Relaxed structures: TiZnGa2

A uniaxial stress strained TiZnGa2 along [001]. Positive strain is tensile. The atoms and the rest of the lattice relaxed, so that the only stress is the imposed one.

TiZnGa2 (P4/mmm), +0.5% uniaxial strain along [001], relaxed in PBE (VASP):
{"group": "P4/mmm", "cell": {"a": 3.967, "c": 3.906}, "sites": [["Ga", "2e", 0, 0.5, 0.5], ["Ti", "1a", 0, 0, 0], ["Zn", "1c", 0.5, 0.5, 0]]}

TiZnGa2 (P4/mmm), +1% uniaxial strain along [001], relaxed in PBE (VASP):
{"group": "P4/mmm", "cell": {"a": 3.963, "c": 3.926}, "sites": [["Ga", "2e", 0, 0.5, 0.5], ["Ti", "1a", 0, 0, 0], ["Zn", "1c", 0.5, 0.5, 0]]}

TiZnGa2 (P4/mmm), +1.5% uniaxial strain along [001], relaxed in PBE (VASP):
{"group": "P4/mmm", "cell": {"a": 3.959, "c": 3.945}, "sites": [["Ga", "2e", 0, 0.5, 0.5], ["Ti", "1a", 0, 0, 0], ["Zn", "1c", 0.5, 0.5, 0]]}

TiZnGa2 (P4/mmm), +1.5% uniaxial strain along [001], other dimensions held, relaxed in PBE (VASP):
{"group": "P4/mmm", "cell": {"a": 3.971, "c": 3.945}, "sites": [["Ga", "2e", 0, 0.5, 0.5], ["Ti", "1a", 0, 0, 0], ["Zn", "1c", 0.5, 0.5, 0]]}
